Relaxed structures: SiSn

Shear strain was applied to SiSn between [100] and [010]. The strain is the decrease of the right angle between them, in hundredths of a radian. Indices refer to the conventional cell of the ordered crystal (P1). On the cubic axes of the simpler crystal in which Si and Sn aren't told apart, [010] is of the type <211> and [100] is of the type <110>. Only the atoms relaxed in the strained cells.

SiSn (Cm), relaxed in PBEsol (VASP):
{"group": "Cm", "cell": {"a": 22.005, "b": 4.195, "c": 7.373, "beta": 109.42}, "sites": [["Si", "2a", 0.0919, 0, 0.443], ["Si", "2a", 0.1292, 0.5, 0.6118], ["Si", "2a", 0.2432, 0.5, 0.7241], ["Si", "2a", 0.2535, 0, 0.2712], ["Si", "2a", 0.2833, 0.5, 0.4552], ["Si", "2a", 0.4585, 0, 0.7848], ["Sn", "2a", 0.083, 0.5, 0.8936], ["Sn", "2a", 0.1292, 0, 0.1462], ["Sn", "2a", 0.2833, 0, 0.9471], ["Sn", "2a", 0.4087, 0.5, 0.5904], ["Sn", "2a", 0.4186, 0, 0.0694], ["Sn", "2a", 0.4677, 0.5, 0.3132]]}

SiSn (Cm), +1.5% shear strain between [100] and [010], relaxed in PBEsol (VASP):
12
Lattice="4.1946 0.0305 -0.0002 0.0534 7.3748 0.002 -2.1244 -3.6742 10.3755" pbc="T T T"
Sn 0.046 4.829 0.673
Si 2.112 1.299 0.861
Sn 2.136 6.283 1.692
Sn 0.01 2.353 1.894
Sn 2.098 -1.181 4.499
Si 0.019 2.432 4.497
Si 2.118 3.586 5.116
Si -0.001 0.156 5.329
Si 0 0.149 7.695
Sn 2.13 3.597 7.696
Si 2.098 1.136 8.47
Sn -0.025 -2.267 8.654

SiSn (Cm), +3% shear strain between [100] and [010], relaxed in PBEsol (VASP):
12
Lattice="4.1946 0.062 -0.0002 0.1086 7.3748 0.002 -2.1518 -3.6899 10.3755" pbc="T T T"
Sn 0.101 4.83 0.674
Si 2.121 1.316 0.859
Sn 2.184 6.301 1.696
Sn 0.014 2.353 1.894
Sn 2.1 -1.165 4.502
Si 0.038 2.43 4.497
Si 2.139 3.6 5.113
Si -0.001 0.158 5.329
Si 0.003 0.149 7.695
Sn 2.161 3.611 7.693
Si 2.101 1.151 8.472
Sn -0.052 -2.268 8.651

SiSn (Cm), +4.5% shear strain between [100] and [010], relaxed in PBEsol (VASP):
12
Lattice="4.1946 0.0935 -0.0002 0.1639 7.3748 0.002 -2.1792 -3.7057 10.3755" pbc="T T T"
Sn 0.159 4.831 0.676
Si 2.13 1.332 0.857
Sn 2.235 6.318 1.699
Sn 0.018 2.353 1.893
Sn 2.104 -1.15 4.506
Si 0.057 2.429 4.496
Si 2.159 3.616 5.11
Si 0.001 0.16 5.33
Si 0.009 0.149 7.695
Sn 2.185 3.624 7.691
Si 2.107 1.166 8.474
Sn -0.088 -2.268 8.649
